Relaxed structures: InGa2BSb4

In InGa2BSb4, every Ga atom was replaced by Al or Sc. Each began in the structure of InGa2BSb4, and the atoms and the lattice relaxed within its symmetry.

InAl2BSb4 (P-4m2), relaxed in PBEsol (VASP):
{"group": "P-4m2", "cell": {"a": 4.219, "c": 12.342}, "sites": [["Al", "2f", 0.5, 0.5, 0.2279], ["B", "1a", 0, 0, 0], ["In", "1d", 0, 0, 0.5], ["Sb", "2g", 0, 0.5, 0.0976], ["Sb", "2g", 0, 0.5, 0.6446]]}

InSc2BSb4 (P-4m2), unstable to distortion according to a learned potential, relaxed in PBEsol (VASP):
{"group": "P-4m2", "cell": {"a": 4.091, "c": 14.018}, "sites": [["B", "1a", 0, 0, 0], ["In", "1d", 0, 0, 0.5], ["Sb", "2g", 0, 0.5, 0.0888], ["Sb", "2g", 0, 0.5, 0.633], ["Sc", "2f", 0.5, 0.5, 0.2316]]}

InAl2BSb4 (P-4m2), held on the lattice of InGa2BSb4, relaxed in r2SCAN (VASP):
{"group": "P-4m2", "cell": {"a": 4.231, "c": 12.265}, "sites": [["Al", "2f", 0.5, 0.5, 0.2287], ["B", "1a", 0, 0, 0], ["In", "1d", 0, 0, 0.5], ["Sb", "2g", 0, 0.5, 0.0992], ["Sb", "2g", 0, 0.5, 0.6448]]}

InAl2BSb4 (P-4m2), held on the lattice of InGa2BSb4, relaxed in PBEsol (VASP):
{"group": "P-4m2", "cell": {"a": 4.208, "c": 12.206}, "sites": [["Al", "2f", 0.5, 0.5, 0.2278], ["B", "1a", 0, 0, 0], ["In", "1d", 0, 0, 0.5], ["Sb", "2g", 0, 0.5, 0.0975], ["Sb", "2g", 0, 0.5, 0.6448]]}
